Relaxed structures: In2O3

In In2O3, one In atom in 16 (site 1 of 2) was replaced by Ca, Rh or Lu. All runs used one cell of 40 atoms, in which the atoms and the lattice relaxed.

In2O3 (Ia-3), relaxed in r2SCAN+D3(BJ):
{"group": "Ia-3", "cell": {"a": 10.132}, "sites": [["In", "8b", 0.25, 0.25, 0.25], ["In", "24d", 0, 0.25, 0.4661], ["O", "48e", 0.1097, 0.1547, 0.618]]}

Ca substituting for In (site 1 of 2) in In2O3 (Ia-3), 1 in 16, relaxed in r2SCAN:
{"group": "R-3", "cell": {"a": 14.432, "c": 8.799}, "sites": [["Ca", "3b", 0, 0, 0.5], ["In", "9d", 0, 0.5, 0.5], ["In", "18f", 0.0093, 0.7707, 0.5238], ["In", "18f", 0.0729, 0.1791, 0.1436], ["O", "18f", 0.0016, 0.7271, 0.7677], ["O", "18f", 0.009, 0.483, 0.2576], ["O", "18f", 0.064, 0.1632, 0.8909], ["O", "18f", 0.0774, 0.9121, 0.3797]]}

Ca substituting for In (site 1 of 2) in In2O3 (Ia-3), 1 in 16, relaxed in PBEsol:
{"group": "R-3", "cell": {"a": 14.435, "c": 8.796}, "sites": [["Ca", "3b", 0, 0, 0.5], ["In", "9d", 0, 0.5, 0.5], ["In", "18f", 0.0095, 0.771, 0.5236], ["In", "18f", 0.073, 0.1791, 0.1437], ["O", "18f", 0.0015, 0.7272, 0.7675], ["O", "18f", 0.0092, 0.4832, 0.2573], ["O", "18f", 0.0641, 0.1633, 0.8912], ["O", "18f", 0.0772, 0.9127, 0.38]]}

Ca substituting for In (site 1 of 2) in In2O3 (Ia-3), 1 in 16, relaxed in r2SCAN+D3(BJ):
{"group": "R-3", "cell": {"a": 14.393, "c": 8.778}, "sites": [["Ca", "3a", 0, 0, 0], ["In", "9e", 0, 0.5, 0], ["In", "18f", 0.0093, 0.7707, 0.0239], ["In", "18f", 0.0729, 0.1791, 0.6436], ["O", "18f", 0.0016, 0.727, 0.2675], ["O", "18f", 0.0089, 0.4829, 0.7575], ["O", "18f", 0.064, 0.1631, 0.3907], ["O", "18f", 0.0771, 0.9119, 0.8797]]}

Rh substituting for In (site 1 of 2) in In2O3 (Ia-3), 1 in 16, relaxed in r2SCAN:
{"group": "R-3", "cell": {"a": 14.32, "c": 8.748}, "sites": [["In", "9e", 0, 0.5, 0], ["In", "18f", 0.0132, 0.7754, 0.0205], ["In", "18f", 0.0709, 0.1762, 0.6465], ["O", "18f", 0.0012, 0.272, 0.738], ["O", "18f", 0.0086, 0.4809, 0.7533], ["O", "18f", 0.0633, 0.1645, 0.3917], ["O", "18f", 0.0712, 0.9245, 0.8865], ["Rh", "3a", 0, 0, 0]]}

Rh substituting for In (site 1 of 2) in In2O3 (Ia-3), 1 in 16, relaxed in PBEsol:
{"group": "R-3", "cell": {"a": 14.328, "c": 8.743}, "sites": [["In", "9e", 0, 0.5, 0], ["In", "18f", 0.0136, 0.7756, 0.02], ["In", "18f", 0.0707, 0.1759, 0.6469], ["O", "18f", 0.0013, 0.2716, 0.7384], ["O", "18f", 0.0083, 0.4807, 0.7529], ["O", "18f", 0.0632, 0.1646, 0.3918], ["O", "18f", 0.0708, 0.926, 0.8876], ["Rh", "3a", 0, 0, 0]]}

Rh substituting for In (site 1 of 2) in In2O3 (Ia-3), 1 in 16, relaxed in r2SCAN+D3(BJ):
{"group": "R-3", "cell": {"a": 14.285, "c": 8.723}, "sites": [["In", "9d", 0, 0.5, 0.5], ["In", "18f", 0.0132, 0.7754, 0.5204], ["In", "18f", 0.0709, 0.1762, 0.1466], ["O", "18f", 0.0011, 0.2721, 0.2382], ["O", "18f", 0.0084, 0.4807, 0.2532], ["O", "18f", 0.0633, 0.1644, 0.8915], ["O", "18f", 0.0711, 0.9244, 0.3864], ["Rh", "3b", 0, 0, 0.5]]}

Rh substituting for In (site 1 of 2) in In2O3 (Ia-3), 1 in 16, relaxed in PBE0:
{"group": "R-3", "cell": {"a": 14.279, "c": 8.734}, "sites": [["In", "9e", 0, 0.5, 0], ["In", "18f", 0.0131, 0.7754, 0.0207], ["In", "18f", 0.071, 0.1762, 0.6468], ["O", "18f", 0.0013, 0.2719, 0.7381], ["O", "18f", 0.0088, 0.4811, 0.7532], ["O", "18f", 0.0634, 0.1645, 0.3921], ["O", "18f", 0.0709, 0.9245, 0.8866], ["Rh", "3a", 0, 0, 0]]}

Lu substituting for In (site 1 of 2) in In2O3 (Ia-3), 1 in 16, relaxed in r2SCAN:
{"group": "R-3", "cell": {"a": 14.394, "c": 8.806}, "sites": [["In", "9e", 0, 0.5, 0], ["In", "18f", 0.0107, 0.7714, 0.0233], ["In", "18f", 0.0726, 0.1787, 0.6432], ["Lu", "3a", 0, 0, 0], ["O", "18f", 0.0006, 0.7277, 0.2652], ["O", "18f", 0.0101, 0.483, 0.7553], ["O", "18f", 0.0638, 0.164, 0.3915], ["O", "18f", 0.0737, 0.917, 0.8805]]}

Lu substituting for In (site 1 of 2) in In2O3 (Ia-3), 1 in 16, relaxed in PBEsol:
{"group": "R-3", "cell": {"a": 14.396, "c": 8.809}, "sites": [["In", "9e", 0, 0.5, 0], ["In", "18f", 0.0108, 0.7716, 0.0233], ["In", "18f", 0.0726, 0.1788, 0.6433], ["Lu", "3a", 0, 0, 0], ["O", "18f", 0.0005, 0.7278, 0.2652], ["O", "18f", 0.0103, 0.4833, 0.7552], ["O", "18f", 0.064, 0.1641, 0.3918], ["O", "18f", 0.0734, 0.9173, 0.8805]]}

Lu substituting for In (site 1 of 2) in In2O3 (Ia-3), 1 in 16, relaxed in r2SCAN+D3(BJ):
{"group": "R-3", "cell": {"a": 14.357, "c": 8.784}, "sites": [["In", "9e", 0, 0.5, 0], ["In", "18f", 0.0107, 0.7714, 0.0233], ["In", "18f", 0.0726, 0.1787, 0.6432], ["Lu", "3a", 0, 0, 0], ["O", "18f", 0.0006, 0.7276, 0.265], ["O", "18f", 0.01, 0.4829, 0.7553], ["O", "18f", 0.0639, 0.1639, 0.3913], ["O", "18f", 0.0735, 0.9168, 0.8804]]}

Lu substituting for In (site 1 of 2) in In2O3 (Ia-3), 1 in 16, relaxed in PBE0:
{"group": "R-3", "cell": {"a": 14.372, "c": 8.786}, "sites": [["In", "9e", 0, 0.5, 0], ["In", "18f", 0.0106, 0.7711, 0.0232], ["In", "18f", 0.0726, 0.1787, 0.6432], ["Lu", "3a", 0, 0, 0], ["O", "18f", 0.0007, 0.7278, 0.2652], ["O", "18f", 0.0099, 0.4831, 0.7553], ["O", "18f", 0.0639, 0.1639, 0.3916], ["O", "18f", 0.0741, 0.9166, 0.8806]]}
